Crystal record: FeNiF4 (Cmmm)

The starting structure is that of FeF2 (P4_2/mnm), with half of the Fe replaced by Ni in one ordered arrangement.

Method
The geometry is from PBEsol (GPAW, 600 eV cutoff) under symmetry constraints. Values from the machine-learned potential PET-OMat-S follow a separate relaxation.

Computing times, on virtual CPUs of a shared server
Method | k-points | One run
PBEsol (GPAW) | 8×8×11 | 3.8 min on 6 CPUs
PET-OMat-S | n/a | under 1 s on 1 CPU
One run is the wall time to compute the 6-atom cell from scratch, at fixed geometry with those k-points, plus any analysis of its bands, orbitals and charges, which differs between methods.

The density of states is a broadened average over interpolated bands, and can be 20% or more from the value at the Fermi level itself. PBEsol often misses the gap of magnetic compounds like this one. Bulk FeNiF4 was computed with parallel spins. At its relaxed geometry under PBEsol, the lower of two antiparallel starts ends within 15 meV per magnetic atom, so the true order is left open.

Structure
{"space_group": "Cmmm (No. 65)", "abc_angstrom": [6.639, 6.745, 3.094], "angles": [90, 90, 90], "sites": [["F", "4i", 0, 0.2982, 0], ["F", "4h", 0.1988, 0, 0.5], ["Fe", "2c", 0, 0.5, 0.5], ["Ni", "2a", 0, 0, 0]]}

Properties
Property | PBEsol | PET-OMat-S
Formation energy (eV/atom) | −1.720 | n/a
Spin moment per atom (μB) | 1.00 | n/a
Volume per atom (Å³) | 11.54 | 12.16
Bulk modulus (GPa) | n/a | 100
Density of states at E_F (states/eV per atom) | 0.63 | n/a
Shear modulus (GPa) | n/a | 37
Highest phonon at Γ (cm⁻¹) | 444 | 491

It has no band gap in PBEsol, and the states at the Fermi level are mainly Fe d and Ni d.

Stability
At 0 K, PBEsol finds no imaginary vibration at the zone centre.